Relaxed structures: YFe2Ga2C

In YFe2Ga2C, every Fe atom was replaced by Cr or Ru. Each began in the structure of YFe2Ga2C, and the atoms and the lattice relaxed within its symmetry.

YFe2Ga2C (P4/mmm), relaxed in LDA (VASP):
{"group": "P4/mmm", "cell": {"a": 3.784, "c": 5.395}, "sites": [["C", "1b", 0, 0, 0.5], ["Fe", "2e", 0, 0.5, 0.5], ["Ga", "2h", 0.5, 0.5, 0.226], ["Y", "1a", 0, 0, 0]]}

YFe2Ga2C (P4/mmm), relaxed in rMS-RPBEl (VASP):
{"group": "P4/mmm", "cell": {"a": 3.842, "c": 5.514}, "sites": [["C", "1b", 0, 0, 0.5], ["Fe", "2e", 0, 0.5, 0.5], ["Ga", "2h", 0.5, 0.5, 0.2279], ["Y", "1a", 0, 0, 0]]}

YCr2Ga2C (P4/mmm), spin-polarized, relaxed in PBEsol (our DFT code):
{"group": "P4/mmm", "cell": {"a": 3.895, "c": 5.546}, "sites": [["C", "1b", 0, 0, 0.5], ["Cr", "2e", 0, 0.5, 0.5], ["Ga", "2h", 0.5, 0.5, 0.2199], ["Y", "1a", 0, 0, 0]]}

YCr2Ga2C (P4/mmm), spin-polarized, relaxed in LDA (VASP):
{"group": "P4/mmm", "cell": {"a": 3.874, "c": 5.477}, "sites": [["C", "1b", 0, 0, 0.5], ["Cr", "2e", 0, 0.5, 0.5], ["Ga", "2h", 0.5, 0.5, 0.2204], ["Y", "1a", 0, 0, 0]]}

YCr2Ga2C (P4/mmm), spin-polarized, relaxed in rMS-RPBEl (VASP):
{"group": "P4/mmm", "cell": {"a": 3.985, "c": 5.609}, "sites": [["C", "1b", 0, 0, 0.5], ["Cr", "2e", 0, 0.5, 0.5], ["Ga", "2h", 0.5, 0.5, 0.221], ["Y", "1a", 0, 0, 0]]}

YCr2Ga2C (P4/mmm), spin-polarized, relaxed in HSE06 (our DFT code):
{"group": "P4/mmm", "cell": {"a": 4.006, "c": 5.637}, "sites": [["C", "1b", 0, 0, 0.5], ["Cr", "2e", 0, 0.5, 0.5], ["Ga", "2h", 0.5, 0.5, 0.219], ["Y", "1a", 0, 0, 0]]}

YRu2Ga2C (P4/mmm), relaxed in LDA (VASP):
{"group": "P4/mmm", "cell": {"a": 4.029, "c": 5.42}, "sites": [["C", "1b", 0, 0, 0.5], ["Ga", "2h", 0.5, 0.5, 0.2176], ["Ru", "2e", 0, 0.5, 0.5], ["Y", "1a", 0, 0, 0]]}

YRu2Ga2C (P4/mmm), relaxed in rMS-RPBEl (VASP):
{"group": "P4/mmm", "cell": {"a": 4.075, "c": 5.539}, "sites": [["C", "1b", 0, 0, 0.5], ["Ga", "2h", 0.5, 0.5, 0.2203], ["Ru", "2e", 0, 0.5, 0.5], ["Y", "1a", 0, 0, 0]]}

YRu2Ga2C (P4/mmm), held on the lattice of YFe2Ga2C, relaxed in r2SCAN (our DFT code):
{"group": "P4/mmm", "cell": {"a": 3.828, "c": 5.5}, "sites": [["C", "1b", 0, 0, 0.5], ["Ga", "2h", 0.5, 0.5, 0.2127], ["Ru", "2e", 0, 0.5, 0.5], ["Y", "1a", 0, 0, 0]]}

YRu2Ga2C (P4/mmm), held on the lattice of YFe2Ga2C, relaxed in PBEsol (our DFT code):
{"group": "P4/mmm", "cell": {"a": 3.809, "c": 5.457}, "sites": [["C", "1b", 0, 0, 0.5], ["Ga", "2h", 0.5, 0.5, 0.2117], ["Ru", "2e", 0, 0.5, 0.5], ["Y", "1a", 0, 0, 0]]}

YRu2Ga2C (P4/mmm), held on the lattice of YFe2Ga2C, relaxed in LDA (VASP):
{"group": "P4/mmm", "cell": {"a": 3.784, "c": 5.395}, "sites": [["C", "1b", 0, 0, 0.5], ["Ga", "2h", 0.5, 0.5, 0.2107], ["Ru", "2e", 0, 0.5, 0.5], ["Y", "1a", 0, 0, 0]]}

YRu2Ga2C (P4/mmm), held on the lattice of YFe2Ga2C, relaxed in rMS-RPBEl (VASP):
{"group": "P4/mmm", "cell": {"a": 3.842, "c": 5.514}, "sites": [["C", "1b", 0, 0, 0.5], ["Ga", "2h", 0.5, 0.5, 0.2131], ["Ru", "2e", 0, 0.5, 0.5], ["Y", "1a", 0, 0, 0]]}

YRu2Ga2C (P4/mmm), held on the lattice of YFe2Ga2C, relaxed in HSE06 (our DFT code):
{"group": "P4/mmm", "cell": {"a": 3.815, "c": 5.491}, "sites": [["C", "1b", 0, 0, 0.5], ["Ga", "2h", 0.5, 0.5, 0.2147], ["Ru", "2e", 0, 0.5, 0.5], ["Y", "1a", 0, 0, 0]]}
